Relaxed structures from a DFT study of Sc on Ca's site in CaF2 (Fm-3m)

They can include metastable forms and reference structures, such as a clean host or a free molecule. Learned potentials proposed many of the starting structures, and made any amorphous part.

A periodic cell (Ca19F40Sc, charge +1), relaxed in r2SCAN:
60
Lattice="-2.7192 5.4383 8.1575 8.1575 5.4383 2.7192 -8.1575 5.4383 -2.7192" pbc="T T T"
F -6.897 6.697 -1.464
F -4.118 6.806 -1.35
F -4.119 4.073 -1.349
Ca -2.721 2.727 0.006
Ca -5.427 5.44 0.011
Ca 0.002 5.439 0.003
Ca -2.72 8.151 0.006
F -6.797 6.803 1.318
F -1.258 9.616 1.264
F 1.259 9.614 1.262
F -4.072 4.082 1.375
F -1.354 4.062 1.377
F 1.377 4.056 1.355
F -4.072 6.796 1.376
F -1.354 6.821 1.376
F 1.377 6.82 1.356
F -4.041 9.514 1.361
Ca 0.005 2.734 2.725
Ca -2.715 5.441 2.742
Ca 2.74 5.439 2.716
Ca 0.006 8.146 2.725
Ca -5.436 8.158 2.722
Ca -2.726 10.877 2.724
F 6.903 6.709 3.985
F -1.367 9.511 4.04
F 1.362 9.515 4.04
F -1.368 12.243 4.041
F -1.35 4.072 4.121
F 1.376 4.084 4.076
F -4.078 6.802 4.117
F -1.348 6.805 4.12
F 1.375 6.795 4.075
F 4.119 6.802 4.08
F -6.836 9.514 4.078
F -4.092 9.522 4.085
F -4.093 12.234 4.084
F -9.612 9.615 4.184
Ca 0.006 5.439 5.434
Ca -2.726 8.165 5.435
Ca 2.72 8.158 5.438
Ca -5.457 10.876 5.441
Ca -0.001 10.878 5.42
Ca -2.726 13.59 5.437
F 1.321 6.802 6.798
F -4.094 9.498 6.803
F -1.364 9.499 6.782
F 1.358 9.521 6.784
F 4.078 9.514 6.834
F 1.357 12.231 6.783
F -4.094 12.253 6.803
F -1.364 12.258 6.782
F -3.982 6.706 6.899
F -1.458 6.708 6.898
Ca 0.006 8.17 8.151
Ca 2.72 10.878 8.155
Ca 0.008 13.584 8.15
F 1.399 9.512 9.508
F 1.399 12.244 9.508
F 4.175 9.603 9.611
Sc 5.429 10.875 10.868

A periodic cell (Ca19F40Sc, charge -1, atomic moments summing to 1.3 μB), relaxed in r2SCAN:
60
Lattice="-2.7192 5.4383 8.1575 8.1575 5.4383 2.7192 -8.1575 5.4383 -2.7192" pbc="T T T"
F -6.803 6.807 -1.377
Ca -2.713 2.683 -0.003
Ca -5.462 5.44 -0.04
Ca -0.002 5.439 0.007
Ca -2.713 8.195 -0.002
F 1.354 9.51 1.342
F -4.086 4.084 1.35
F -1.362 4.103 1.361
F 1.361 4.091 1.367
F -6.785 6.799 1.366
F -4.086 6.794 1.351
F -1.362 6.776 1.361
F 1.361 6.788 1.367
F -1.335 9.399 1.408
F -4.115 9.482 1.391
Ca -2.671 10.877 2.624
Ca 0.028 2.731 2.719
Ca -2.727 5.439 2.711
Ca 2.76 5.439 2.73
Sc 7.974 5.439 2.715
Ca -5.438 8.149 2.741
Ca 0.027 8.147 2.719
F -1.352 4.079 4.073
F 1.36 4.086 4.097
F -4.073 6.797 4.074
F -1.351 6.798 4.073
F 1.359 6.792 4.097
F 4.043 6.835 4.111
F 6.822 6.918 4.127
F -9.526 9.51 4.091
F -6.796 9.518 4.083
F -4.06 9.521 4.072
F -1.335 9.524 4.081
F 1.373 9.517 4.085
F -4.06 12.233 4.072
F -1.335 12.231 4.081
Ca -2.695 8.172 5.429
Ca -5.42 10.876 5.431
Ca 0.016 10.878 5.448
Ca -2.695 13.583 5.43
Ca -0.033 5.438 5.47
Ca 2.719 8.168 5.46
F -4.058 6.92 6.743
F -1.368 6.807 6.809
F 1.362 6.797 6.802
F -6.791 9.523 6.79
F -4.071 9.542 6.796
F -1.351 9.528 6.799
F 1.365 9.52 6.812
F 4.085 9.519 6.794
F -6.79 12.232 6.79
F -4.071 12.213 6.796
F -1.351 12.226 6.799
F 1.365 12.235 6.812
Ca -0.027 8.136 8.154
Ca -0.027 13.618 8.153
Ca 2.756 10.878 8.257
F 4.099 9.397 9.462
F 1.315 9.482 9.492
F 1.314 12.273 9.492

A periodic cell (Ca19F40Sc, charge -3), relaxed in r2SCAN:
60
Lattice="-2.7192 5.4383 8.1575 8.1575 5.4383 2.7192 -8.1575 5.4383 -2.7192" pbc="T T T"
Sc -7.723 5.45 -2.271
Ca -5.567 5.445 -0.155
Ca -2.7 2.721 -0.014
Ca -2.699 8.172 -0.014
F -1.289 9.45 1.184
F -4.032 6.811 1.346
F 1.419 1.74 1.423
F -4.03 4.077 1.351
F -1.351 4.094 1.402
F 4.009 4.102 1.372
F 1.337 4.164 1.368
F 1.342 6.723 1.37
F -1.351 6.801 1.407
F 4.008 6.789 1.375
F 1.391 9.147 1.397
F -4.004 9.546 1.365
F -6.705 6.895 1.453
Ca -2.451 10.885 2.641
Ca -2.7 5.445 2.717
Ca 2.68 5.444 2.737
Ca -5.358 8.184 2.691
Ca -0.01 2.684 2.794
Ca -0.01 8.209 2.795
F 6.88 6.887 3.897
F -4.063 6.796 4.029
F -6.737 9.443 3.984
F 1.367 4.105 4.103
F 1.371 6.788 4.1
F 4.16 6.782 4.088
F -1.456 9.433 4.146
F -9.738 9.452 4.148
F -4.084 9.543 4.089
F -4.088 12.225 4.094
F -1.456 12.336 4.146
F -1.372 4.104 4.16
F -1.37 6.787 4.168
F 1.46 9.434 4.167
Ca 0.036 10.883 5.28
Ca 2.8 8.143 5.412
Ca -5.57 10.883 5.43
Ca -2.799 8.168 5.476
Ca -2.8 13.601 5.477
Ca -0.106 5.445 5.692
F -4.254 6.887 6.658
F 1.417 6.885 6.702
F -6.699 9.437 6.828
F -1.328 9.537 6.772
F 1.386 9.529 6.784
F 4.092 9.536 6.752
F -4.059 9.565 6.828
F -4.057 12.205 6.833
F -1.327 12.229 6.77
F 1.388 12.236 6.788
F -6.692 12.331 6.823
F -1.588 6.883 6.881
Ca 0.03 8.111 8.114
Ca 0.031 13.655 8.113
Ca -2.676 10.885 8.165
Ca 2.674 10.883 8.155
F 3.909 9.45 9.384

A periodic cell (Ca19F40Sc, charge -3, atomic moments summing to 1.2 μB), relaxed in r2SCAN:
60
Lattice="-2.7192 5.4383 8.1575 8.1575 5.4383 2.7192 -8.1575 5.4383 -2.7192" pbc="T T T"
Sc -7.704 5.449 -2.079
Ca -5.596 5.445 -0.078
Ca -2.73 2.745 -0.028
Ca 0.03 5.446 0.02
Ca -2.728 8.147 -0.025
F -1.273 1.497 1.142
F -1.272 9.398 1.142
F -4.067 4.09 1.324
F -4.067 6.8 1.324
F 1.488 1.751 1.441
F -1.366 4.097 1.395
F 3.98 4.11 1.388
F 1.325 4.164 1.385
F 1.324 6.728 1.385
F -1.366 6.795 1.396
F 3.978 6.782 1.389
F 1.483 9.141 1.435
F -3.994 9.541 1.375
F -6.697 6.919 1.489
Ca -2.382 10.884 2.612
Ca -2.699 5.446 2.695
Ca -5.354 8.21 2.718
Ca -0.013 2.664 2.792
Ca 2.679 5.446 2.764
Ca -0.014 8.228 2.792
F -4.047 6.791 3.998
F -6.765 9.482 4.023
F -1.367 4.112 4.14
F 1.363 4.11 4.121
F -1.365 6.78 4.143
F 1.364 6.782 4.12
F 4.165 6.789 4.096
F -9.647 9.423 4.125
F -4.091 9.538 4.114
F -4.093 12.232 4.115
F -1.481 9.413 4.153
F 1.462 9.412 4.206
F -1.481 12.355 4.153
Ca 0.01 10.883 5.235
Ca 2.802 8.12 5.436
Ca -5.489 10.883 5.436
Ca -2.783 8.157 5.483
Ca -2.783 13.611 5.484
Ca -0.106 5.446 5.628
F -4.341 6.985 6.572
F 1.392 6.848 6.742
F 4.109 9.539 6.718
F -1.496 6.905 6.849
F -6.721 9.472 6.781
F 1.397 9.525 6.79
F -4.052 9.578 6.837
F -1.33 9.555 6.781
F -4.052 12.19 6.838
F -1.329 12.211 6.78
F 1.399 12.242 6.791
F -6.718 12.296 6.78
Ca 0.031 8.178 8.102
Ca 2.677 10.884 8.142
Ca 0.033 13.588 8.101
F 3.818 9.345 9.292

A periodic cell (Ca19F40Sc, charge -2, atomic moments summing to 0.8 μB), relaxed in r2SCAN:
60
Lattice="-2.7192 5.4383 8.1575 8.1575 5.4383 2.7192 -8.1575 5.4383 -2.7192" pbc="T T T"
Sc -7.724 5.444 -2.432
F -3.959 3.993 -1.305
F -3.96 6.898 -1.302
F -6.796 7.128 -1.276
Ca -5.503 5.446 -0.21
Ca -2.666 2.691 0.01
Ca -2.666 8.201 0.01
F -4.059 4.09 1.338
F -4.058 6.801 1.34
F -1.307 9.495 1.337
F -1.36 4.101 1.387
F 4.041 4.1 1.373
F 1.344 4.156 1.363
F 1.343 6.737 1.365
F -6.788 6.826 1.385
F -1.36 6.791 1.388
F 4.04 6.791 1.371
F 1.363 9.202 1.446
F -4.042 9.535 1.36
Ca -2.722 5.446 2.716
Ca 2.697 5.446 2.724
Ca -5.4 8.144 2.671
Ca -2.64 10.885 2.684
Ca -0.025 2.775 2.78
Ca -0.026 8.118 2.781
F -4.076 6.8 4.042
F -6.723 9.432 3.985
F -1.378 4.102 4.144
F 1.362 4.101 4.094
F -1.378 6.79 4.145
F 1.36 6.789 4.095
F 4.113 6.796 4.078
F 6.849 6.837 4.058
F -9.69 9.439 4.12
F -4.075 9.535 4.06
F -1.381 9.511 4.095
F 1.369 9.504 4.106
F -4.073 12.231 4.059
F -1.379 12.259 4.096
Ca -2.773 8.185 5.447
Ca 2.758 8.186 5.392
Ca -5.568 10.885 5.428
Ca 0.027 10.884 5.418
Ca -2.773 13.584 5.447
Ca -0.065 5.446 5.665
F -4.169 6.861 6.72
F 1.435 6.898 6.705
F -1.533 6.89 6.84
F -1.329 9.534 6.783
F 1.384 9.538 6.794
F 4.083 9.528 6.761
F -4.054 9.552 6.808
F -4.055 12.217 6.809
F -1.328 12.233 6.784
F 1.385 12.23 6.795
Ca 0.033 8.09 8.144
Ca -2.694 10.885 8.148
Ca 0.033 13.68 8.144
Ca 2.714 10.883 8.183
F 3.989 9.47 9.44

A periodic cell (Ca19F40Sc, atomic moments summing to 0.8 μB), relaxed in r2SCAN:
60
Lattice="-2.7192 5.4383 8.1575 8.1575 5.4383 2.7192 -8.1575 5.4383 -2.7192" pbc="T T T"
F -4.091 4.08 -1.359
F -6.836 6.796 -1.39
F -4.09 6.805 -1.361
Ca -2.713 2.716 -0.001
Ca -5.454 5.444 -0.02
Ca -2.714 8.17 -0.001
F -6.797 6.804 1.349
F -1.322 9.527 1.327
F 1.318 9.529 1.325
F -4.082 4.085 1.358
F -1.361 4.082 1.363
F 1.364 4.084 1.359
F -4.082 6.803 1.357
F -1.362 6.804 1.363
F 1.363 6.804 1.357
F -4.068 9.521 1.36
Ca 0.001 2.72 2.715
Ca -2.725 5.443 2.72
Ca 2.723 5.444 2.721
Ca -5.44 8.163 2.717
Ca 0.001 8.165 2.715
Ca -2.702 10.881 2.702
F 6.838 6.794 4.044
F -1.359 4.082 4.085
F 1.36 4.086 4.079
F -4.082 6.804 4.085
F -1.359 6.805 4.087
F 1.362 6.801 4.08
F 4.092 6.805 4.08
F -9.558 9.528 4.107
F -6.812 9.52 4.074
F -4.083 9.523 4.075
F -1.362 9.52 4.068
F 1.361 9.52 4.065
F -4.083 12.239 4.074
F -1.363 12.243 4.067
Ca -2.722 8.159 5.439
Ca 2.718 8.164 5.436
Ca -5.447 10.882 5.431
Ca 0.004 10.882 5.433
Ca -2.723 13.605 5.438
Ca -0.02 5.443 5.452
F -4.043 6.795 6.826
F -1.404 6.795 6.83
F 1.343 6.805 6.792
F -4.087 9.523 6.795
F -1.36 9.522 6.792
F 1.358 9.522 6.795
F 4.075 9.52 6.805
F -4.086 12.243 6.795
F -1.361 12.243 6.79
F 1.361 12.241 6.797
Sc -2.719 5.443 8.156
Ca -0.008 8.155 8.154
Ca -2.721 10.882 8.155
Ca 2.732 10.88 8.173
Ca -0.008 13.609 8.154
F 1.368 9.519 9.514
F 4.117 9.529 9.548
F 1.367 12.243 9.514

A periodic cell (Ca19F40Sc, charge -1, atomic moments summing to 1.3 μB), relaxed in r2SCAN:
60
Lattice="-2.7192 5.4383 8.1575 8.1575 5.4383 2.7192 -8.1575 5.4383 -2.7192" pbc="T T T"
F -4.098 4.095 -1.366
F -6.811 6.857 -1.389
Ca -2.743 2.732 -0.008
Ca -5.513 5.447 -0.04
Ca -0.012 5.446 0.019
Ca -2.747 8.161 -0.012
Sc -0.196 10.887 0.177
F 4.043 4.069 1.348
F 4.041 6.825 1.348
F 1.345 9.48 1.331
F -4.106 4.095 1.357
F -1.377 4.132 1.367
F 1.353 4.104 1.376
F -6.791 6.824 1.385
F -4.106 6.799 1.358
F -1.378 6.765 1.367
F 1.351 6.794 1.38
F -1.391 9.325 1.388
F -4.11 9.502 1.381
Ca -2.635 10.891 2.637
Ca 0.004 2.735 2.734
Ca -2.745 5.446 2.72
Ca 2.727 5.444 2.744
Ca -5.439 8.167 2.743
Ca 0.007 8.162 2.737
F -1.375 4.092 4.085
F 1.345 4.095 4.108
F -4.093 6.804 4.091
F -1.375 6.802 4.082
F 1.344 6.798 4.108
F 4.042 6.83 4.096
F 6.765 7.006 4.109
F -9.549 9.522 4.101
F -6.808 9.525 4.087
F -4.07 9.528 4.08
F -1.372 9.506 4.114
F 1.371 9.507 4.106
F -4.071 12.238 4.081
F -1.366 12.264 4.118
Ca -5.436 10.885 5.434
Ca -0.001 10.883 5.432
Ca -0.054 5.447 5.48
Ca -2.725 8.154 5.457
Ca 2.721 8.162 5.465
Ca -2.725 13.612 5.456
F -1.387 6.812 6.819
F 1.35 6.807 6.809
F -4.058 6.86 6.803
F -4.089 9.54 6.8
F -1.37 9.534 6.808
F 1.355 9.529 6.816
F 4.065 9.525 6.813
F -6.819 12.235 6.79
F -4.089 12.228 6.801
F -1.368 12.234 6.811
F 1.354 12.239 6.815
Ca -0.033 8.157 8.153
Ca 2.746 10.886 8.238
Ca -0.033 13.617 8.152
F 4.098 9.471 9.522

A periodic cell (Ca19F40Sc, charge -1, atomic moments summing to 1.3 μB), relaxed in r2SCAN:
60
Lattice="-2.7192 5.4383 8.1575 8.1575 5.4383 2.7192 -8.1575 5.4383 -2.7192" pbc="T T T"
F -6.819 6.848 -1.36
F -4.046 4.058 -1.34
F -4.044 6.814 -1.346
Ca -5.454 5.431 -0.074
Ca -2.689 2.711 0.008
Ca -2.684 8.163 0.013
F -1.348 4.088 1.344
F -6.779 6.793 1.346
F -4.073 6.792 1.346
F -1.346 6.775 1.34
F -4.069 4.084 1.351
F 1.378 4.091 1.371
F 4.105 4.087 1.368
F 1.382 6.785 1.371
F 4.105 6.779 1.371
F -4.075 9.516 1.351
F -1.342 9.494 1.369
F 1.361 9.466 1.357
Ca 0.004 2.714 2.709
Ca -2.716 5.441 2.731
Ca 2.716 5.439 2.738
Ca -5.436 8.158 2.706
Ca 0.008 8.165 2.706
Ca -2.661 10.876 2.68
F -1.357 4.061 4.033
F -1.354 6.815 4.036
F -9.47 9.306 4.043
F 1.349 4.084 4.093
F -4.085 6.816 4.056
F 1.349 6.798 4.091
F 4.086 6.8 4.075
F 6.815 6.813 4.072
F -6.757 9.496 4.072
F -4.055 9.531 4.052
F -1.333 9.529 4.088
F 1.38 9.519 4.069
F -4.058 12.221 4.055
F -1.338 12.227 4.084
Ca -2.714 8.165 5.414
Ca 2.722 8.155 5.427
Ca -5.447 10.872 5.424
Ca 0.025 10.874 5.447
Ca -2.713 13.591 5.423
Ca -0.088 5.44 5.52
F -4.064 6.85 6.826
F 1.4 6.816 6.793
F -1.317 7.014 6.758
F -4.07 9.532 6.78
F 1.389 9.525 6.806
F 4.074 9.495 6.779
F -1.348 9.565 6.807
F -4.071 12.22 6.781
F -1.343 12.189 6.806
F 1.387 12.225 6.805
Sc -2.538 5.443 7.971
Ca 0.025 8.162 8.17
Ca -2.702 10.876 8.15
Ca 2.803 10.878 8.19
Ca 0.031 13.583 8.171
F 4.094 9.467 9.549

A periodic cell (Ca19F40Sc, charge -2, atomic moments summing to 0.7 μB), relaxed in r2SCAN:
60
Lattice="-2.7192 5.4383 8.1575 8.1575 5.4383 2.7192 -8.1575 5.4383 -2.7192" pbc="T T T"
F -6.85 6.902 -1.36
F -4.097 6.846 -1.347
Ca -5.51 5.325 -0.07
Ca -2.779 2.735 -0.02
Ca -2.743 8.214 0.022
Sc 0.169 10.74 0.158
F -1.364 4.099 1.333
F 1.271 6.675 1.316
F 1.354 4.101 1.365
F 4.067 4.112 1.389
F -4 4.174 1.434
F -1.387 6.842 1.358
F -6.831 6.858 1.358
F -4.105 6.863 1.365
F -4.142 9.579 1.371
F -1.468 9.576 1.375
F 2.541 8.374 2.584
Ca -0.017 2.747 2.699
Ca -2.711 5.523 2.718
Ca 2.69 5.561 2.723
Ca -5.486 8.195 2.708
Ca 0.144 8.279 2.659
Ca -2.707 10.91 2.727
F -1.384 4.124 4.042
F 6.833 6.784 4.036
F -9.587 9.598 3.979
F 1.319 4.12 4.067
F -4.09 6.849 4.055
F 4.126 6.808 4.127
F -1.373 6.855 4.096
F -6.83 9.565 4.057
F -4.103 9.562 4.067
F -1.391 9.576 4.11
F -4.097 12.305 4.061
F -1.401 12.308 4.088
F 1.305 6.772 4.162
F 1.271 9.648 4.267
Ca 2.7 8.232 5.336
Ca -5.457 10.951 5.395
Ca -0.041 5.483 5.465
Ca -2.726 8.185 5.45
Ca -0.034 10.972 5.492
Ca -2.759 13.668 5.455
F -4.13 6.908 6.747
F -6.613 9.609 6.742
F -1.42 6.81 6.84
F 1.349 6.877 6.788
F -4.035 9.598 6.759
F -1.353 9.553 6.814
F 4.06 9.57 6.811
F -4.125 12.308 6.776
F -1.401 12.307 6.797
F 1.348 12.293 6.804
F 1.352 9.56 6.862
Ca -2.762 10.913 8.136
Ca -0.018 8.176 8.184
Ca 2.722 10.93 8.171
Ca -0.104 13.735 8.347
F 1.378 12.201 9.481
F 4.09 9.619 9.565

A periodic cell (Ca19F40Sc, charge -2, atomic moments summing to 1.6 μB), relaxed in r2SCAN:
60
Lattice="-2.7192 5.4383 8.1575 8.1575 5.4383 2.7192 -8.1575 5.4383 -2.7192" pbc="T T T"
F -4.081 6.847 -1.357
F -6.807 6.926 -1.345
Ca -5.516 5.364 -0.062
Ca -2.753 2.739 -0.022
Ca -2.74 8.202 0.012
Sc 0.183 10.712 0.212
F -1.37 4.101 1.337
F 1.274 6.661 1.32
F 1.345 4.093 1.363
F 4.062 4.114 1.399
F -4.025 4.151 1.412
F -4.118 6.849 1.354
F -1.398 6.827 1.354
F -6.829 6.862 1.376
F -1.503 9.54 1.379
F -4.151 9.574 1.375
F 2.397 8.523 2.434
Ca -0.023 2.736 2.701
Ca -2.723 5.508 2.71
Ca 2.68 5.532 2.72
Ca -5.481 8.198 2.716
Ca 0.107 8.285 2.663
Ca -2.704 10.918 2.718
F -1.389 4.13 4.035
F 6.806 6.806 4.044
F -9.532 9.561 3.963
F 1.313 4.12 4.066
F -4.091 6.846 4.062
F 1.322 6.799 4.141
F 4.096 6.826 4.109
F -1.367 6.858 4.076
F -6.809 9.576 4.05
F -4.09 9.559 4.07
F -1.393 9.576 4.113
F -4.088 12.305 4.062
F -1.403 12.31 4.097
F 1.285 9.636 4.303
Ca 2.701 8.232 5.378
Ca -5.444 10.944 5.397
Ca -0.035 5.492 5.456
Ca -2.714 8.176 5.456
Ca -0.034 10.97 5.492
Ca -2.75 13.672 5.467
F -6.595 9.603 6.739
F -1.396 6.819 6.83
F -4.105 6.883 6.77
F 1.36 6.876 6.786
F -4.022 9.579 6.766
F -1.347 9.553 6.813
F 4.061 9.572 6.815
F -4.115 12.291 6.775
F -1.4 12.293 6.802
F 1.339 12.307 6.829
F 1.359 9.572 6.889
Ca -2.756 10.908 8.142
Ca -0.016 8.176 8.177
Ca 2.725 10.934 8.196
Ca -0.089 13.724 8.299
F 1.368 12.22 9.507
F 4.081 9.599 9.558

A periodic cell (Ca19F40Sc, charge -3), relaxed in r2SCAN:
60
Lattice="-2.7192 5.4383 8.1575 8.1575 5.4383 2.7192 -8.1575 5.4383 -2.7192" pbc="T T T"
Sc -7.809 5.358 -2.597
F -6.95 6.938 -1.328
F -4.046 6.89 -1.279
Ca -5.512 5.298 -0.181
Ca -2.756 2.705 0.01
Ca -2.72 8.235 0.031
F -1.35 4.123 1.339
F 1.277 6.687 1.313
F -6.832 6.857 1.348
F 1.353 4.094 1.367
F 4.053 4.104 1.389
F -3.971 4.174 1.434
F -1.368 6.844 1.358
F -4.071 6.871 1.382
F -4.149 9.577 1.363
F -1.471 9.57 1.385
F 2.573 8.349 2.634
Ca -0.041 2.78 2.739
Ca -2.702 5.529 2.723
Ca 2.673 5.555 2.717
Ca -5.475 8.169 2.685
Ca 0.147 8.274 2.663
Ca -2.707 10.905 2.723
F -9.681 9.55 3.947
F -6.778 9.493 4.009
F -1.403 4.127 4.058
F 1.312 4.12 4.074
F -4.094 6.842 4.059
F 4.114 6.786 4.131
F 6.795 6.827 4.081
F -1.387 6.857 4.101
F -4.112 9.566 4.053
F -1.395 9.586 4.112
F -4.102 12.289 4.051
F -1.403 12.302 4.1
F 1.28 6.75 4.166
F 1.257 9.652 4.25
Ca 2.702 8.246 5.292
Ca -2.755 8.219 5.425
Ca -5.545 10.95 5.394
Ca -2.797 13.635 5.434
Ca -0.027 10.968 5.503
Ca -0.05 5.487 5.589
F -4.15 6.921 6.733
F 1.415 6.944 6.733
F -1.492 6.9 6.776
F -6.523 9.545 6.791
F -4.008 9.611 6.757
F -1.341 9.56 6.817
F 4.049 9.565 6.798
F -4.127 12.292 6.775
F -1.401 12.309 6.792
F 1.363 12.269 6.797
F 1.347 9.557 6.862
Ca -2.742 10.914 8.129
Ca -0.025 8.078 8.187
Ca 2.708 10.916 8.18
Ca -0.09 13.819 8.363
F 1.377 12.188 9.493
F 4.072 9.599 9.551

A periodic cell (Ca19F40Sc, charge -3, atomic moments summing to 1.1 μB), relaxed in r2SCAN:
60
Lattice="-2.7192 5.4383 8.1575 8.1575 5.4383 2.7192 -8.1575 5.4383 -2.7192" pbc="T T T"
F -6.834 6.967 -1.38
F -4.078 6.852 -1.347
Ca -5.564 5.306 -0.114
Ca -2.795 2.735 -0.016
Ca -2.735 8.203 0.014
Sc 0.204 10.699 0.24
F -1.357 4.107 1.318
F 1.288 6.657 1.333
F 1.351 4.108 1.365
F 4.052 4.103 1.403
F -3.988 4.168 1.444
F -1.394 6.82 1.36
F -6.817 6.872 1.366
F -4.088 6.878 1.376
F -4.166 9.58 1.376
F -1.541 9.555 1.362
Ca 0.165 8.33 2.618
F 2.566 8.365 2.611
Ca -0.024 2.725 2.691
Ca -2.71 5.522 2.716
Ca 2.681 5.553 2.731
Ca -5.479 8.195 2.703
Ca -2.674 10.913 2.731
F -9.576 9.59 3.927
F -1.391 4.122 4.018
F 6.782 6.833 4.031
F -6.804 9.565 4.032
F 1.303 4.113 4.063
F -4.09 6.847 4.056
F -1.392 6.841 4.105
F 4.122 6.793 4.137
F -4.098 9.562 4.066
F -1.405 9.569 4.133
F -4.09 12.298 4.069
F -1.41 12.323 4.108
F 1.308 6.764 4.169
F 1.298 9.623 4.32
Ca 2.717 8.219 5.336
Ca -5.471 10.942 5.394
Ca -0.048 5.492 5.478
Ca -2.726 8.187 5.458
Ca -0.025 10.97 5.469
Ca -2.764 13.674 5.483
F -4.165 6.945 6.723
F -6.58 9.583 6.74
F -1.414 6.851 6.817
F 1.37 6.888 6.78
F -4.011 9.614 6.758
F -1.34 9.565 6.818
F 4.061 9.568 6.814
F -4.129 12.291 6.766
F -1.39 12.285 6.785
F 1.361 12.282 6.789
F 1.36 9.562 6.888
Ca -2.748 10.931 8.142
Ca -0.013 8.168 8.178
Ca 2.715 10.935 8.176
Ca -0.136 13.761 8.351
F 4.047 9.616 9.537
F 1.37 12.183 9.49

A periodic cell (Ca38F78Sc, charge +1), relaxed in r2SCAN:
117
Lattice="-8.1575 5.4383 8.1575 -8.1575 -8.1575 5.4383 8.1575 5.4383 8.1575" pbc="T T T"
Sc 0.001 0 0.002
F -1.26 -1.259 1.26
Ca -2.726 -0.001 2.731
F -1.361 -1.361 4.043
F -1.362 1.366 4.04
F 1.362 1.364 4.037
F -4.079 -4.078 4.08
F -4.079 -1.36 4.078
F -4.078 1.357 4.077
Ca -5.43 -5.429 5.439
Ca -2.719 -2.719 5.445
Ca -5.44 -0.006 5.436
Ca -0.001 0.001 5.43
Ca -2.719 2.723 5.435
Ca 2.72 2.723 5.435
F -6.9 -6.898 6.697
F -6.797 -4.113 6.797
F -4.081 -4.078 6.8
F -6.806 -1.36 6.799
F -4.08 -1.359 6.796
F -1.354 -1.359 6.798
F -6.797 1.394 6.797
F -4.083 1.361 6.797
F -1.359 1.36 6.778
F 1.359 1.36 6.779
F -4.118 4.076 6.794
F -1.371 4.084 6.796
F 1.372 4.084 6.795
F 4.119 4.077 6.797
F -6.901 4.178 6.898
Ca -2.719 0.002 8.149
Ca 0 2.724 8.146
Ca -8.158 -5.425 8.168
Ca -5.439 -2.712 8.159
Ca -8.159 0.008 8.158
Ca -5.43 2.711 8.157
Ca -2.727 5.438 8.157
Ca 2.725 5.438 8.156
F -6.899 4.175 9.418
F -9.515 -4.069 9.515
F -6.8 -4.07 9.516
F -4.076 -4.075 9.517
F -4.078 -1.357 9.518
F -1.36 -1.359 9.55
F -9.515 -1.339 9.518
F -6.798 -1.339 9.516
F -9.518 1.4 9.521
F -6.798 1.399 9.522
F -4.08 1.36 9.513
F -1.358 1.358 9.509
F 1.359 1.358 9.508
F -4.117 4.076 9.52
F -1.37 4.077 9.51
F 1.371 4.077 9.512
F 4.118 4.077 9.518
Ca -8.157 -2.709 10.883
Ca -2.728 -2.717 10.865
Ca -10.877 0.002 10.879
Ca -5.439 0.003 10.88
Ca 0 0.013 10.861
Ca -8.157 2.709 10.893
Ca -2.718 2.715 10.873
Ca 2.719 2.716 10.873
Ca -5.431 5.435 10.886
Ca -0.001 5.428 10.871
F -12.275 -1.356 12.234
F -9.528 -1.357 12.241
F -6.787 -1.357 12.243
F -4.04 -1.357 12.234
F -1.36 1.318 12.23
F 1.361 1.321 12.231
F -9.517 1.361 12.245
F -6.799 1.36 12.244
F -4.077 1.358 12.24
F -6.797 4.077 12.205
F -4.078 4.076 12.236
F -1.359 4.059 12.236
F 1.359 4.059 12.234
F -4.08 6.794 12.237
F -1.358 6.79 12.237
F 1.357 6.79 12.238
F -1.26 -1.46 12.336
Ca -8.158 -0.005 13.607
Ca -2.727 0.011 13.598
Ca -5.438 2.716 13.604
Ca 0 2.711 13.593
Ca -2.717 5.431 13.595
Ca -0.001 8.142 13.585
F -1.258 -1.456 14.856
F -12.275 -1.357 14.957
F -9.53 -1.365 14.958
F -6.786 -1.365 14.957
F -4.04 -1.359 14.959
F -1.36 1.326 14.956
F -9.517 1.359 14.973
F -6.798 1.359 14.977
F -4.075 1.358 14.956
F -6.804 4.079 14.956
F -4.078 4.078 14.956
F -1.351 4.078 14.954
F -4.076 6.798 14.953
F -1.361 6.831 14.956
F -1.258 9.614 15.053
Ca -10.877 -0.002 16.317
Ca -5.438 -0.003 16.318
Ca -8.159 2.718 16.321
Ca -2.717 2.726 16.316
Ca -5.438 5.44 16.308
Ca -2.728 8.146 16.313
F -9.519 1.355 17.716
F -6.797 1.354 17.715
F -4.081 1.363 17.676
F -6.798 4.079 17.709
F -4.079 4.079 17.674
F -4.078 6.799 17.673
Ca -5.429 2.721 19.024
F -6.899 3.981 20.49
